Relaxed structures: Cu3Sn

Films of Cu3Sn with (100) faces were cut to different thicknesses. Each has the bulk's composition, and bare surfaces. The in-plane lattice was held at the bulk's, and all atoms relaxed.

Cu3Sn (Pmmn), relaxed in PBEsol (VASP):
{"group": "Pmmn", "origin": 2, "cell": {"a": 4.266, "b": 5.396, "c": 4.813}, "sites": [["Cu", "2b", 0.25, 0.75, 0.2979], ["Cu", "4e", 0.25, 0.0029, 0.8461], ["Sn", "2a", 0.25, 0.25, 0.3451]]}

The (100) surface of Cu3Sn (Pmmn), 8.5 Å film, relaxed in PBEsol (VASP):
16
Lattice="5.3957 0 0 0 4.8129 0 0 0 19.3991" pbc="T T F"
Sn 2.698 1.656 6.308
Cu 1.39 4.076 6.545
Cu 4.006 4.076 6.545
Cu 0 1.407 6.567
Cu 1.401 0.765 8.65
Cu 3.995 0.765 8.65
Sn 0 3.161 8.573
Cu 2.698 3.294 8.655
Cu 0 1.519 10.744
Cu 1.297 4.048 10.75
Cu 4.099 4.048 10.75
Sn 2.698 1.652 10.826
Cu 2.698 3.405 12.832
Cu 1.308 0.737 12.854
Cu 4.088 0.737 12.854
Sn 0 3.157 13.091
